Relaxed structures: KNbO3

In KNbO3, every K atom was replaced by Li, Rb or Cs. Each began in the structure of KNbO3, and the atoms and the lattice relaxed within its symmetry.

KNbO3 (R3m), relaxed in vdW-DF-cx (VASP):
{"group": "R3m", "cell": {"a": 5.709, "c": 7.01}, "sites": [["K", "3a", 0, 0, 0.0018], ["Nb", "3a", 0, 0, 0.4916], ["O", "9b", 0, 0.5, 0.0155]]}

KNbO3 (R3m), relaxed in r2SCAN+D3(BJ)-ATM (our DFT code):
{"group": "R3m", "cell": {"a": 5.666, "c": 6.964}, "sites": [["K", "3a", 0, 0, 0.001], ["Nb", "3a", 0, 0, 0.489], ["O", "9b", 0.0016, 0.5008, 0.0167]]}

KNbO3 (R3m), relaxed in MN15 (VASP):
{"group": "R3m", "cell": {"a": 5.64, "c": 6.932}, "sites": [["K", "3a", 0, 0, 0.0026], ["Nb", "3a", 0, 0, 0.4886], ["O", "9b", 0.0024, 0.5012, 0.0163]]}

LiNbO3 (R3m), unstable to distortion according to a learned potential, relaxed in HSE06 (our DFT code):
{"group": "R3m", "cell": {"a": 5.499, "c": 7.043}, "sites": [["Li", "3a", 0, 0, 0.8951], ["Nb", "3a", 0, 0, 0.5022], ["O", "9b", 0.1725, 0.3451, 0.3809]]}

LiNbO3 (R3m), unstable to distortion according to a learned potential, relaxed in r2SCAN (our DFT code):
{"group": "R3m", "cell": {"a": 5.523, "c": 7.054}, "sites": [["Li", "3a", 0, 0, 0.8975], ["Nb", "3a", 0, 0, 0.5019], ["O", "9b", 0.1729, 0.3458, 0.3802]]}

LiNbO3 (R3m), unstable to distortion according to a learned potential, relaxed in r2SCAN+D3(BJ)-ATM (our DFT code):
{"group": "R3m", "cell": {"a": 5.513, "c": 7.034}, "sites": [["Li", "3a", 0, 0, 0.8983], ["Nb", "3a", 0, 0, 0.502], ["O", "9b", 0.1731, 0.3462, 0.3799]]}

LiNbO3 (R3m), unstable to distortion according to a learned potential, relaxed in mBEEF (VASP):
{"group": "R3m", "cell": {"a": 5.51, "c": 7.105}, "sites": [["Li", "3a", 0, 0, 0.8882], ["Nb", "3a", 0, 0, 0.5001], ["O", "9b", 0.1724, 0.3447, 0.384]]}

LiNbO3 (R3m), unstable to distortion according to a learned potential, relaxed in MN15 (VASP):
{"group": "R3m", "cell": {"a": 5.486, "c": 6.92}, "sites": [["Li", "3a", 0, 0, 0.9167], ["Nb", "3a", 0, 0, 0.4997], ["O", "9b", 0.1726, 0.3453, 0.3746]]}

RbNbO3 (R3m), unstable to distortion according to a learned potential, relaxed in r2SCAN+D3(BJ)-ATM (our DFT code):
{"group": "R3m", "cell": {"a": 5.76, "c": 7.089}, "sites": [["Nb", "3a", 0, 0, 0.484], ["O", "9b", 0.0067, 0.5034, 0.0182], ["Rb", "3a", 0, 0, 0.0016]]}

RbNbO3 (R3m), unstable to distortion according to a learned potential, relaxed in mBEEF (VASP):
{"group": "R3m", "cell": {"a": 5.85, "c": 7.244}, "sites": [["Nb", "3a", 0, 0, 0.476], ["O", "9b", 0.0141, 0.507, 0.022], ["Rb", "3a", 0, 0, 0.9982]]}

RbNbO3 (R3m), unstable to distortion according to a learned potential, relaxed in MN15 (VASP):
{"group": "R3m", "cell": {"a": 5.727, "c": 7.047}, "sites": [["Nb", "3a", 0, 0, 0.4841], ["O", "9b", 0.007, 0.5035, 0.0178], ["Rb", "3a", 0, 0, 0.0025]]}

CsNbO3 (R3m), unstable to distortion according to a learned potential, relaxed in HSE06 (our DFT code):
{"group": "R3m", "cell": {"a": 6.002, "c": 7.426}, "sites": [["Cs", "3a", 0, 0, 0.9975], ["Nb", "3a", 0, 0, 0.4723], ["O", "9b", 0.0222, 0.5111, 0.0234]]}

CsNbO3 (R3m), unstable to distortion according to a learned potential, relaxed in vdW-DF-cx (VASP):
{"group": "R3m", "cell": {"a": 5.948, "c": 7.327}, "sites": [["Cs", "3a", 0, 0, 0.0008], ["Nb", "3a", 0, 0, 0.4801], ["O", "9b", 0.0129, 0.5065, 0.0197]]}

CsNbO3 (R3m), unstable to distortion according to a learned potential, relaxed in r2SCAN+D3(BJ)-ATM (our DFT code):
{"group": "R3m", "cell": {"a": 5.973, "c": 7.371}, "sites": [["Cs", "3a", 0, 0, 0.999], ["Nb", "3a", 0, 0, 0.4752], ["O", "9b", 0.0187, 0.5093, 0.022]]}

CsNbO3 (R3m), unstable to distortion according to a learned potential, relaxed in mBEEF (VASP):
{"group": "R3m", "cell": {"a": 6.121, "c": 7.613}, "sites": [["Cs", "3a", 0, 0, 0.9953], ["Nb", "3a", 0, 0, 0.4673], ["O", "9b", 0.028, 0.514, 0.0258]]}

CsNbO3 (R3m), unstable to distortion according to a learned potential, relaxed in MN15 (VASP):
{"group": "R3m", "cell": {"a": 5.92, "c": 7.3}, "sites": [["Cs", "3a", 0, 0, 0.0003], ["Nb", "3a", 0, 0, 0.4762], ["O", "9b", 0.018, 0.509, 0.0212]]}

RbNbO3 (R3m), held on the lattice of KNbO3, relaxed in HSE06 (our DFT code):
{"group": "R3m", "cell": {"a": 5.671, "c": 6.983}, "sites": [["Nb", "3a", 0, 0, 0.4863], ["O", "9b", 0.0048, 0.5024, 0.0171], ["Rb", "3a", 0, 0, 0.0026]]}

RbNbO3 (R3m), held on the lattice of KNbO3, relaxed in r2SCAN+D3(BJ)-ATM (our DFT code):
{"group": "R3m", "cell": {"a": 5.666, "c": 6.963}, "sites": [["Nb", "3a", 0, 0, 0.4894], ["O", "9b", 0.0026, 0.5013, 0.0157], ["Rb", "3a", 0, 0, 0.0037]]}

RbNbO3 (R3m), held on the lattice of KNbO3, relaxed in mBEEF (VASP):
{"group": "R3m", "cell": {"a": 5.723, "c": 7.072}, "sites": [["Nb", "3a", 0, 0, 0.4812], ["O", "9b", 0.0081, 0.504, 0.0193], ["Rb", "3a", 0, 0, 0.0011]]}

RbNbO3 (R3m), held on the lattice of KNbO3, relaxed in MN15 (VASP):
{"group": "R3m", "cell": {"a": 5.639, "c": 6.931}, "sites": [["Nb", "3a", 0, 0, 0.489], ["O", "9b", 0.0032, 0.5016, 0.0156], ["Rb", "3a", 0, 0, 0.0044]]}
